Relaxed structures: InAlSb2

In InAlSb2, one In atom in 7 was replaced by Mg, Cd or Pb. All runs used one cell of 28 atoms, in which the atoms and the lattice relaxed.

Mg substituting for In in InAlSb2 (R3m), 1 in 7, relaxed in PBE (VASP):
{"group": "R3", "cell": {"a": 11.962, "c": 22.349}, "sites": [["Al", "3a", 0, 0, 0.2843], ["Al", "9b", 0.0468, 0.8106, 0.9527], ["Al", "9b", 0.142, 0.4271, 0.2856], ["In", "9b", 0.0527, 0.8122, 0.453], ["In", "9b", 0.1398, 0.4254, 0.7856], ["Mg", "3a", 0, 0, 0.7909], ["Sb", "3a", 0, 0, 0.4054], ["Sb", "3a", 0, 0, 0.916], ["Sb", "9b", 0.0476, 0.8079, 0.0733], ["Sb", "9b", 0.0481, 0.8099, 0.5814], ["Sb", "9b", 0.1433, 0.4278, 0.9141], ["Sb", "9b", 0.1487, 0.4362, 0.4055]]}

Cd substituting for In in InAlSb2 (R3m), 1 in 7, relaxed in PBE (VASP):
{"group": "R3", "cell": {"a": 11.975, "c": 22.334}, "sites": [["Al", "3a", 0, 0, 0.8584], ["Al", "9b", 0.0482, 0.2394, 0.5239], ["Al", "9b", 0.1438, 0.7135, 0.8572], ["Cd", "3a", 0, 0, 0.3528], ["In", "9b", 0.0469, 0.2401, 0.0237], ["In", "9b", 0.1449, 0.7181, 0.3564], ["Sb", "3a", 0, 0, 0.2272], ["Sb", "3a", 0, 0, 0.7374], ["Sb", "9b", 0.0464, 0.2331, 0.4038], ["Sb", "9b", 0.0487, 0.2388, 0.8953], ["Sb", "9b", 0.1411, 0.7136, 0.7364], ["Sb", "9b", 0.1432, 0.7147, 0.228]]}

Pb substituting for In in InAlSb2 (R3m), 1 in 7, relaxed in PBE (VASP):
{"group": "R3", "cell": {"a": 12.055, "c": 22.53}, "sites": [["Al", "3a", 0, 0, 0.8572], ["Al", "9b", 0.048, 0.2383, 0.5253], ["Al", "9b", 0.1415, 0.7151, 0.8562], ["In", "9b", 0.049, 0.237, 0.0227], ["In", "9b", 0.1422, 0.7118, 0.3558], ["Pb", "3a", 0, 0, 0.3567], ["Sb", "3a", 0, 0, 0.2226], ["Sb", "3a", 0, 0, 0.7371], ["Sb", "9b", 0.0477, 0.238, 0.8948], ["Sb", "9b", 0.0499, 0.2468, 0.406], ["Sb", "9b", 0.1429, 0.7148, 0.2278], ["Sb", "9b", 0.1437, 0.7157, 0.7368]]}
